Computed properties of Ir7Pb (Fm-3m)

This crystal was modelled from Ir7In (Fm-3m) by replacing In by Pb.

Method
r2SCAN: meta-GGA DFT (VASP), gave the structure
HSE06: hybrid DFT (VASP), at the r2SCAN geometry
PBEsol: plane-wave DFT (VASP), relaxed for itself

Computing times, on virtual CPUs of a shared Intel Xeon server
Method | k-points | One run
r2SCAN (VASP) | 9×9×9 | not given
r2SCAN (GPAW) | 9×9×9 | 9 min on 8 CPUs
PBEsol (VASP) | 9×9×9 | not given
r2SCAN+rVV10 (VASP) | 9×9×9 | not given
HSE06 (VASP) | 8×8×8 | not given
HSEsol (VASP) | 8×8×8 | not given
One run is the wall time to compute the 8-atom cell from scratch, at fixed geometry with those k-points, plus any analysis of its bands, orbitals and charges, which differs between methods. HSE06 (VASP) takes its exact exchange from every second k-point along each axis. HSEsol (VASP) takes its exact exchange from every second k-point along each axis.

HSE06 tends to make a metal's bands too wide and its moments too large, so a GGA is often nearer to measurement. The density of states is a broadened average over interpolated bands, and can be 20% or more from the value at the Fermi level itself.

Structure
{"space_group": "Fm-3m (No. 225)", "abc_angstrom": [7.864, 7.864, 7.864], "angles": [90, 90, 90], "sites": [["Pb", "4b", 0, 0, 0.5], ["Ir", "4a", 0, 0, 0], ["Ir", "24d", 0, 0.25, 0.25]]}

Properties
Property | Method and value
Formation energy (eV/atom) | r2SCAN gives 0.244, PBEsol gives 0.260
Volume per atom (Å³) | r2SCAN gives 15.20, PBEsol gives 14.95
Bulk modulus (GPa) | r2SCAN gives 313, PBEsol gives 324
Density of states at E_F (states/eV per atom) | r2SCAN gives 0.73, HSE06 gives 0.46, PBEsol gives 0.78
Shear modulus (GPa) | r2SCAN gives 169, PBEsol gives 174
Debye temperature from elasticity (K) | r2SCAN gives 378, PBEsol gives 382

It has no band gap in r2SCAN, and the states at the Fermi level are mainly Ir d. It has none in HSE06 or HSEsol either. With 11×11×11 k-points in place of 9×9×9, r2SCAN gives a density of states at E_F of 0.79 states/eV per atom. The tight-binding model GFN1-xTB has no result, as it failed a test of convergence.

Stability
At 0 K, PBEsol finds no imaginary vibration at the zone centre. In r2SCAN it is unstable against its elements.